Crystal record: NbMn3Pd12 (P4/mmm)

This crystal was built from TaMn3Pd12 (P4/mmm) by replacing Ta by Nb.

The geometry is from r2SCAN (VASP, 500 eV cutoff) under symmetry constraints. Values from PBEsol (VASP) and the machine-learned potential SevenNet-0 follow a separate relaxation.

Computing times, on virtual CPUs of a shared Intel Xeon server
Method | k-points | One run
r2SCAN (VASP) | 8×8×2 | 7.6 min on 16 CPUs
PBEsol (VASP) | 8×8×2 | 3.2 min on 16 CPUs
SevenNet-0 | n/a | under 1 s on 1 CPU
One run is the wall time to compute the 16-atom cell from scratch, at fixed geometry with those k-points, plus any analysis of its bands, orbitals and charges, which differs between methods.

The formation energy's elemental references include antiferromagnetic fcc Mn. The density of states is a broadened average over interpolated bands, and can be 20% or more from the value at the Fermi level itself. Bulk NbMn3Pd12 was computed with parallel spins. At its relaxed geometry under PBEsol, one antiparallel start ends about 40 meV per magnetic atom higher, and no other order was tried.

The crystal is tetragonal, P4/mmm (No. 123), with a = 3.919 Å, c = 15.637 Å. Its sites are Mn 1b (0, 0, 1/2), 2g (0, 0, 0.2540); Pd 1c (1/2, 1/2, 0), 1d (1/2, 1/2, 1/2), 2h (1/2, 1/2, 0.2499), 4i (0, 1/2, 0.1233), 4i (0, 1/2, 0.3759); Nb 1a (0, 0, 0).

Formation energy (eV/atom): r2SCAN gives −0.413, PBEsol gives −0.275, SevenNet-0 gives −0.291
Spin moment per atom (μB): r2SCAN gives 0.89, PBEsol gives 0.83
Volume per atom (Å³): r2SCAN gives 15.01, PBEsol gives 14.49, SevenNet-0 gives 15.45
Bulk modulus (GPa): SevenNet-0 gives 122
Density of states within 0.4 eV of E_F (states/eV per atom): r2SCAN gives 0.63, PBEsol gives 0.77

It has no band gap in r2SCAN, and the states at the Fermi level are mainly Pd d.

At 0 K, SevenNet-0 finds no imaginary vibration in a supercell of 64 atoms.